Relaxed structures: SnSiC2

In SnSiC2, one Sn atom in 9 (site 2 of 3) was replaced by In, Ta or Pb. All runs used one cell of 36 atoms, in which the atoms and the lattice relaxed.

SnSiC2 (P3m1), relaxed in PBE (GPAW):
{"group": "P3m1", "cell": {"a": 3.349, "c": 16.514}, "sites": [["C", "1a", 0, 0, 0.3708], ["C", "1a", 0, 0, 0.8554], ["C", "1b", "1/3", "2/3", 0.2234], ["C", "1b", "1/3", "2/3", 0.5566], ["C", "1c", "2/3", "1/3", 0.0413], ["C", "1c", "2/3", "1/3", 0.7056], ["Si", "1b", "1/3", "2/3", 0.3362], ["Si", "1b", "1/3", "2/3", 0.6693], ["Si", "1c", "2/3", "1/3", 0.8206], ["Sn", "1a", 0, 0, 0.5051], ["Sn", "1a", 0, 0, 0.9898], ["Sn", "1c", "2/3", "1/3", 0.1721]]}

In substituting for Sn (site 2 of 3) in SnSiC2 (P3m1), 1 in 9, spin-polarized, relaxed in PBE (GPAW):
{"group": "P31m", "cell": {"a": 5.786, "c": 16.601}, "sites": [["C", "1a", 0, 0, 0.144], ["C", "1a", 0, 0, 0.6328], ["C", "2b", "1/3", "2/3", 0.1441], ["C", "2b", "1/3", "2/3", 0.6295], ["C", "3c", 0, 0.3346, 0.777], ["C", "3c", 0, 0.3375, 0.4418], ["C", "3c", 0, 0.6668, 0.9586], ["C", "3c", 0, 0.6672, 0.2932], ["In", "1a", 0, 0, 0.498], ["Si", "3c", 0, 0.3304, 0.6639], ["Si", "3c", 0, 0.3338, 0.3302], ["Si", "3c", 0, 0.667, 0.1791], ["Sn", "1a", 0, 0, 0.0108], ["Sn", "2b", "1/3", "2/3", 0.0107], ["Sn", "2b", "1/3", "2/3", 0.4954], ["Sn", "3c", 0, 0.6674, 0.8283]]}

Ta substituting for Sn (site 2 of 3) in SnSiC2 (P3m1), 1 in 9, spin-polarized, relaxed in PBE (GPAW):
{"group": "P31m", "cell": {"a": 5.775, "c": 16.542}, "sites": [["C", "1a", 0, 0, 0.372], ["C", "1a", 0, 0, 0.8549], ["C", "2b", "1/3", "2/3", 0.3705], ["C", "2b", "1/3", "2/3", 0.8553], ["C", "3c", 0, 0.3331, 0.0413], ["C", "3c", 0, 0.3342, 0.7057], ["C", "3c", 0, 0.6663, 0.2236], ["C", "3c", 0, 0.6844, 0.557], ["Si", "3c", 0, 0.3339, 0.821], ["Si", "3c", 0, 0.6673, 0.336], ["Si", "3c", 0, 0.6689, 0.6711], ["Sn", "1a", 0, 0, 0.9892], ["Sn", "2b", "1/3", "2/3", 0.5041], ["Sn", "2b", "1/3", "2/3", 0.9895], ["Sn", "3c", 0, 0.3331, 0.1718], ["Ta", "1a", 0, 0, 0.5014]]}

Pb substituting for Sn (site 2 of 3) in SnSiC2 (P3m1), 1 in 9, relaxed in PBE (GPAW):
{"group": "P31m", "cell": {"a": 5.814, "c": 16.567}, "sites": [["C", "1a", 0, 0, 0.144], ["C", "1a", 0, 0, 0.634], ["C", "2b", "1/3", "2/3", 0.1442], ["C", "2b", "1/3", "2/3", 0.6295], ["C", "3c", 0, 0.3342, 0.7776], ["C", "3c", 0, 0.3431, 0.4415], ["C", "3c", 0, 0.6668, 0.959], ["C", "3c", 0, 0.6675, 0.2934], ["Pb", "1a", 0, 0, 0.4957], ["Si", "3c", 0, 0.334, 0.6651], ["Si", "3c", 0, 0.3347, 0.3295], ["Si", "3c", 0, 0.6671, 0.1787], ["Sn", "1a", 0, 0, 0.0102], ["Sn", "2b", "1/3", "2/3", 0.0101], ["Sn", "2b", "1/3", "2/3", 0.4948], ["Sn", "3c", 0, 0.6671, 0.8286]]}
